Computed properties of YLuScAlO6 (R3)

This crystal was modelled from YLuSc2O6 (R3; itself made from Y2O3 by substitution) by replacing 50% of the Sc by Al in an ordered pattern.

How was it computed?
VASP relaxed the cell in PBEsol, with PBE PAW potentials (O, Al, Sc_sv, Y_sv, Lu), a 520 eV cutoff, Gaussian smearing of 0.02 eV. That geometry also served for the hybrid HSE06 (VASP). A copy was also relaxed with the machine-learned potential MACE-MPA-0.

Computing times, on virtual CPUs of a shared AMD EPYC server
Method | k-points | One run
PBEsol (VASP) | 6×6×6 | 4.2 min on 1 CPU
LAK (VASP) | 6×6×6 | 6.7 min on 2 CPUs
HSE06 (VASP) | 3×3×3 | 9.1 min on 4 CPUs
MACE-MPA-0 | n/a | under 1 s on 1 CPU
One run is the wall time to compute the 10-atom cell from scratch, at fixed geometry with those k-points, plus any analysis of its bands, orbitals and charges, which differs between methods.

Where are the atoms?
The crystal is trigonal (R3). Its primitive cell in JSON:
{"lattice_angstrom": [[2.7012, 1.5596, 4.655], [-2.7012, 1.5596, 4.655], [0.0, -3.1191, 4.655]], "species": ["O", "O", "O", "O", "O", "O", "Al", "Sc", "Y", "Lu"], "fractional": [[0.497, 0.0405, 0.731], [0.2175, 0.59, 0.9446], [0.9446, 0.2175, 0.59], [0.0405, 0.731, 0.497], [0.731, 0.497, 0.0405], [0.59, 0.9446, 0.2175], [0.8505, 0.8505, 0.8505], [0.6401, 0.6401, 0.6401], [0.1336, 0.1336, 0.1336], [0.3552, 0.3552, 0.3552]]}

What does the calculation predict?
Property | Method and value
Band gap (eV) | PBEsol gives 4.37, HSE06 gives 6.34
Formation energy (eV/atom) | PBEsol gives −3.426, MACE-MPA-0 gives −3.510
Volume per atom (Å³) | PBEsol gives 11.77, MACE-MPA-0 gives 12.11
Mean static permittivity | PBEsol gives 17.4

In PBEsol the valence edge is mainly O p; the conduction edge is mainly Sc d.

What is known of its stability?
At 0 K, PBEsol finds no imaginary vibration at the zone centre. Its PBEsol energy of mixing from YLuSc2O6 and YLuAl2O6 in the R3 structure is −9 meV/atom.